Computed properties of MgCdZn2Te2S2 (Cm)

MgCdZn2Te2S2 was built from CdZnS2 (Cm) by replacing 50% of the Cd by Mg in an ordered pattern, then replacing 50% of the S by Te in an ordered pattern.

Method
The geometry is from r2SCAN (our DFT code, 500 eV cutoff) under symmetry constraints. Single-point runs followed with the hybrid HSE06 (our DFT code). Values from PBEsol (our DFT code) follow a separate relaxation.

Computing times, on virtual CPUs of a shared AMD EPYC server
Method | k-points | One run
r2SCAN (our DFT code) | 7×7×4 | 1.9 min on 1 CPU
PBEsol (our DFT code) | 7×7×4 | 77 s on 1 CPU
TASK (GPAW) | 7×7×4 | not given
HSE06 (our DFT code) | 4×4×2 | 89 s on 1 CPU
DD-RSH-CAM (VASP) | 4×4×2 | not given
One run is the wall time to compute the 8-atom cell from scratch, at fixed geometry with those k-points, plus any analysis of its bands, orbitals and charges, which differs between methods. One run of DD-RSH-CAM (VASP) leaves out the run for its permittivity.

Spin-orbit coupling is left out of the properties listed below, though the crystal holds Te. The formation energy's elemental references include the S8 molecule.

Structure
The crystal is monoclinic (Cm). Its primitive cell in JSON:
{"lattice_angstrom": [[-2.1019, 6.8576, 0.015], [2.1019, 6.8576, 0.015], [0.0, -1.2418, -7.264]], "species": ["Te", "Te", "S", "S", "Zn", "Zn", "Mg", "Cd"], "fractional": [[0.8073, 0.8073, 0.9252], [0.5629, 0.5629, 0.2165], [0.3264, 0.3264, 0.4791], [0.0644, 0.0644, 0.6767], [0.4998, 0.4998, 0.5353], [0.2395, 0.2395, 0.7306], [0.0123, 0.0123, 0.9785], [0.7702, 0.7702, 0.29]]}

Properties
Method | Band gap (eV) | Formation energy (eV/atom) | Volume per atom (Å³) | Mean static permittivity
r2SCAN | 1.67 | −0.835 | 26.17 | 9.5
HSE06 | 2.11 | n/a | n/a | n/a
PBEsol | 1.10 | −0.653 | 25.59 | n/a

In r2SCAN the gap is direct; the valence edge is mainly Te p.

Stability
At 0 K, r2SCAN finds no imaginary vibration at the zone centre. Its r2SCAN energy of mixing from MgCdZn2S4 and MgCdZn2Te4 in the Cm structure is +57 meV/atom.